Crystal record: Ni6GaSi2 (P-62m)

Ni6GaSi2 was derived from Ni6BSi2 (P-62m) by replacing B by Ga.

How was it computed?
The geometry is from PBEsol (VASP, 520 eV cutoff) under symmetry constraints. Values from the machine-learned potential PET-OMat-S follow a separate relaxation.

Computing times, on virtual CPUs of a shared server
Method | k-points | One run
PBEsol (VASP) | 6×6×12 | 3.3 min on 1 CPU
rSCAN (VASP) | 6×6×12 | 6.1 min on 4 CPUs
PET-OMat-S | n/a | under 1 s on 1 CPU
One run is the wall time to compute the 9-atom cell from scratch, at fixed geometry with those k-points, plus any analysis of its bands, orbitals and charges, which differs between methods.

The density of states is a broadened average over interpolated bands, and can be 20% or more from the value at the Fermi level itself. The properties listed below are for a state with no moment on Ni.

Where are the atoms?
data_Ni6GaSi2
_symmetry_space_group_name_H-M 'P-62m'
_symmetry_Int_Tables_number 189
_cell_length_a 6.529
_cell_length_b 6.529
_cell_length_c 2.659
_cell_angle_alpha 90
_cell_angle_beta 90
_cell_angle_gamma 120
loop_
_atom_site_label
_atom_site_fract_x
_atom_site_fract_y
_atom_site_fract_z
Ga1 0 0 0.5
Si1 0.3333 0.6667 0
Ni1 0 0.3026 0
Ni2 0 0.6254 0.5

What does the calculation predict?
Property | PBEsol | PET-OMat-S
Formation energy (eV/atom) | −0.512 | −0.438
Volume per atom (Å³) | 10.91 | 11.30
Bulk modulus (GPa) | n/a | 187
Density of states at E_F (states/eV per atom) | 0.56 | n/a

It has no band gap in PBEsol, and the states at the Fermi level are mainly Ni d.

What is known of its stability?
At 0 K, PET-OMat-S finds no imaginary vibration in a supercell of 36 atoms.